Relaxed structures: Ba2ZrSnO6

In Ba2ZrSnO6, every Sn atom was replaced by Ge or Pb. Each began in the structure of Ba2ZrSnO6, and the atoms and the lattice relaxed within its symmetry.

Ba2ZrSnO6 (I4/m), relaxed in LDA (Quantum ESPRESSO):
{"group": "I4/m", "cell": {"a": 5.826, "c": 8.239}, "sites": [["Ba", "4d", 0, 0.5, 0.25], ["O", "4e", 0, 0, 0.2509], ["O", "8h", 0.2486, 0.7503, 0.5], ["Sn", "2b", 0, 0, 0.5], ["Zr", "2a", 0, 0, 0]]}

Ba2ZrSnO6 (started in I4/m), relaxed in r2SCAN (VASP):
{"group": "Fm-3m", "cell": {"a": 8.333}, "sites": [["Ba", "8c", 0.25, 0.25, 0.25], ["O", "24e", 0, 0, 0.2514], ["Sn", "4b", 0, 0, 0.5], ["Zr", "4a", 0, 0, 0]]}

Ba2ZrSnO6 (I4/m), relaxed in mBEEF (VASP):
{"group": "I4/m", "cell": {"a": 5.903, "c": 8.348}, "sites": [["Ba", "4d", 0, 0.5, 0.25], ["O", "4e", 0, 0, 0.251], ["O", "8h", 0.2487, 0.7507, 0.5], ["Sn", "2b", 0, 0, 0.5], ["Zr", "2a", 0, 0, 0]]}

Ba2ZrSnO6 (I4/m), relaxed in vdW-DF-cx (SIESTA):
{"group": "I4/m", "cell": {"a": 5.91, "c": 8.358}, "sites": [["Ba", "4d", 0, 0.5, 0.25], ["O", "4e", 0, 0, 0.2495], ["O", "8h", 0.2491, 0.7502, 0], ["Sn", "2b", 0, 0, 0.5], ["Zr", "2a", 0, 0, 0]]}

Ba2ZrGeO6 (Fm-3m), relaxed in LDA (Quantum ESPRESSO):
{"group": "Fm-3m", "cell": {"a": 8.001}, "sites": [["Ba", "8c", 0.25, 0.25, 0.25], ["Ge", "4b", 0, 0, 0.5], ["O", "24e", 0, 0, 0.2601], ["Zr", "4a", 0, 0, 0]]}

Ba2ZrGeO6 (started in Fm-3m), relaxed in mBEEF (VASP):
{"group": "I4/mmm", "cell": {"a": 5.725, "c": 8.098}, "sites": [["Ba", "4d", 0, 0.5, 0.25], ["Ge", "2b", 0, 0, 0.5], ["O", "4e", 0, 0, 0.2599], ["O", "8h", 0.24, 0.24, 0.5], ["Zr", "2a", 0, 0, 0]]}

Ba2ZrGeO6 (Fm-3m), relaxed in vdW-DF-cx (SIESTA):
{"group": "Fm-3m", "cell": {"a": 8.112}, "sites": [["Ba", "8c", 0.25, 0.25, 0.25], ["Ge", "4b", 0, 0, 0.5], ["O", "24e", 0, 0, 0.2586], ["Zr", "4a", 0, 0, 0]]}

Ba2ZrPbO6 (I4/m), relaxed in LDA (Quantum ESPRESSO):
{"group": "I4/m", "cell": {"a": 5.899, "c": 8.424}, "sites": [["Ba", "4d", 0, 0.5, 0.25], ["O", "4e", 0, 0, 0.2451], ["O", "8h", 0.2119, 0.2786, 0], ["Pb", "2b", 0, 0, 0.5], ["Zr", "2a", 0, 0, 0]]}

Ba2ZrPbO6 (I4/m), relaxed in mBEEF (VASP):
{"group": "I4/m", "cell": {"a": 5.994, "c": 8.53}, "sites": [["Ba", "4d", 0, 0.5, 0.25], ["O", "4e", 0, 0, 0.2449], ["O", "8h", 0.2157, 0.2743, 0], ["Pb", "2b", 0, 0, 0.5], ["Zr", "2a", 0, 0, 0]]}

Ba2ZrPbO6 (I4/m), relaxed in vdW-DF-cx (SIESTA):
{"group": "I4/m", "cell": {"a": 5.99, "c": 8.577}, "sites": [["Ba", "4d", 0, 0.5, 0.25], ["O", "4e", 0, 0, 0.2432], ["O", "8h", 0.2063, 0.2805, 0], ["Pb", "2b", 0, 0, 0.5], ["Zr", "2a", 0, 0, 0]]}

Ba2ZrGeO6 (Fm-3m), held on the lattice of Ba2ZrSnO6, relaxed in LDA (Quantum ESPRESSO):
{"group": "Fm-3m", "cell": {"a": 8.24}, "sites": [["Ba", "8c", 0.25, 0.25, 0.25], ["Ge", "4b", 0, 0, 0.5], ["O", "24e", 0, 0, 0.2593], ["Zr", "4a", 0, 0, 0]]}

Ba2ZrGeO6 (started in Fm-3m), held on the lattice of Ba2ZrSnO6, relaxed in mBEEF (VASP):
{"group": "I4/mmm", "cell": {"a": 5.903, "c": 8.348}, "sites": [["Ba", "4d", 0, 0.5, 0.25], ["Ge", "2b", 0, 0, 0.5], ["O", "4e", 0, 0, 0.2592], ["O", "8h", 0.2408, 0.2408, 0.5], ["Zr", "2a", 0, 0, 0]]}

Ba2ZrGeO6 (started in Fm-3m), held on the lattice of Ba2ZrSnO6, relaxed in vdW-DF-cx (SIESTA):
{"group": "I4/mmm", "cell": {"a": 5.91, "c": 8.358}, "sites": [["Ba", "4d", 0, 0.5, 0.25], ["Ge", "2b", 0, 0, 0.5], ["O", "4e", 0, 0, 0.2575], ["O", "8h", 0.2426, 0.2426, 0.5], ["Zr", "2a", 0, 0, 0]]}
